TiW5N6 (C2/m)

TiW5N6 was modelled from ZrNb5N6 (C2/m; itself made from NbN by substitution) by replacing Nb by W, then replacing Zr by Ti.

PBEsol: plane-wave DFT (GPAW), gave the structure
PET-OMat-S: machine-learned potential, relaxed for itself

Computing times, on virtual CPUs of a shared server
Method | k-points | One run
PBEsol (GPAW) | 9×9×5 | 6.7 min on 8 CPUs
MS2 (VASP) | 9×9×5 | not given
PET-OMat-S | n/a | under 1 s on 1 CPU
One run is the wall time to compute the 12-atom cell from scratch, at fixed geometry with those k-points, plus any analysis of its bands, orbitals and charges, which differs between methods.

A machine-learned potential finds that this structure, once disturbed, distorts and gains at least 85 meV per atom. The density of states is a broadened average over interpolated bands, and can be 20% or more from the value at the Fermi level itself. The k-mesh alone can make changes of about 3% in the density of states, so its trend here is hardly resolved.

The crystal is monoclinic (C2/m). Its primitive cell in extended XYZ format, in Å:
12
Lattice="4.8461 -2.0175 0.4739 4.8461 2.0175 0.4739 -1.3752 0 6.2225" pbc="T T T"
N 5.116 0 5.417
N 0 0 0
N 3.201 0 1.753
N 6.314 0 3.172
N -0.688 0 3.111
N 2.003 0 3.998
Ti 4.159 0 3.585
W 1.095 0 2.043
W 7.222 0 5.127
W 0.628 0 5.515
W 4.846 0 0.474
W 7.689 0 1.655

Property | PBEsol | PET-OMat-S
Formation energy (eV/atom) | −0.391 | −0.279
Volume per atom (Å³) | 10.36 | 10.76
Bulk modulus (GPa) | n/a | 282
Density of states within 0.4 eV of E_F (states/eV per atom) | 0.42 | n/a

It has no band gap in PBEsol, and the states at the Fermi level are mainly W d.

At 0 K, PET-OMat-S finds it unstable, with imaginary vibration at the zone centre (down to 207i cm⁻¹).